Relaxed structures: La4S5O

Biaxial strain was applied to La4S5O in the (001) plane. Positive strain is tensile. Indices refer to the conventional cell of the ordered crystal (Cm). The atoms and the rest of the lattice relaxed, so that the only stress is the imposed one.

La4S5O (Cm), -1.2% biaxial strain in the (001) plane, relaxed in PBE (Quantum ESPRESSO):
{"group": "Cm", "cell": {"a": 16.911, "b": 4.237, "c": 7.891, "beta": 115.33}, "sites": [["La", "2a", 0.128, 0, 0.5139], ["La", "2a", 0.1312, 0.5, 0.9347], ["La", "2a", 0.3676, 0.5, 0.5325], ["La", "2a", 0.4183, 0, 0.0777], ["O", "2a", 0.1495, 0, 0.8139], ["S", "2a", 0.0012, 0, 0.964], ["S", "2a", 0.1712, 0.5, 0.3299], ["S", "2a", 0.3144, 0, 0.6888], ["S", "2a", 0.3225, 0.5, 0.1389], ["S", "2a", 0.496, 0, 0.5057]]}

La4S5O (Cm), -2.4% biaxial strain in the (001) plane, relaxed in PBE (Quantum ESPRESSO):
{"group": "Cm", "cell": {"a": 16.706, "b": 4.186, "c": 7.995, "beta": 115.31}, "sites": [["La", "2a", 0.1277, 0, 0.5172], ["La", "2a", 0.1321, 0.5, 0.9349], ["La", "2a", 0.3666, 0.5, 0.5314], ["La", "2a", 0.4208, 0, 0.0788], ["O", "2a", 0.151, 0, 0.8146], ["S", "2a", 0.0002, 0, 0.9552], ["S", "2a", 0.1674, 0.5, 0.3248], ["S", "2a", 0.3145, 0, 0.6926], ["S", "2a", 0.3242, 0.5, 0.1437], ["S", "2a", 0.4954, 0, 0.5068]]}

La4S5O (Cm), -3.6% biaxial strain in the (001) plane, relaxed in PBE (Quantum ESPRESSO):
{"group": "Cm", "cell": {"a": 16.502, "b": 4.134, "c": 8.112, "beta": 115.42}, "sites": [["La", "2a", 0.1272, 0, 0.5208], ["La", "2a", 0.1333, 0.5, 0.935], ["La", "2a", 0.3652, 0.5, 0.53], ["La", "2a", 0.424, 0, 0.0802], ["O", "2a", 0.1529, 0, 0.8157], ["S", "2a", 0.1623, 0.5, 0.3189], ["S", "2a", 0.3146, 0, 0.6958], ["S", "2a", 0.3266, 0.5, 0.1489], ["S", "2a", 0.4949, 0, 0.5093], ["S", "2a", 0.499, 0.5, 0.9454]]}

La4S5O (Cm), -3.6% biaxial strain in the (001) plane, other dimensions held, relaxed in PBE (Quantum ESPRESSO):
{"group": "Cm", "cell": {"a": 16.5, "b": 4.134, "c": 7.746, "beta": 114.67}, "sites": [["La", "2a", 0.1253, 0, 0.5066], ["La", "2a", 0.1322, 0.5, 0.9323], ["La", "2a", 0.3673, 0.5, 0.5354], ["La", "2a", 0.4213, 0, 0.0831], ["O", "2a", 0.1511, 0, 0.8116], ["S", "2a", 0.0025, 0, 0.9608], ["S", "2a", 0.1707, 0.5, 0.3247], ["S", "2a", 0.3121, 0, 0.6955], ["S", "2a", 0.3229, 0.5, 0.1418], ["S", "2a", 0.4947, 0, 0.5082]]}
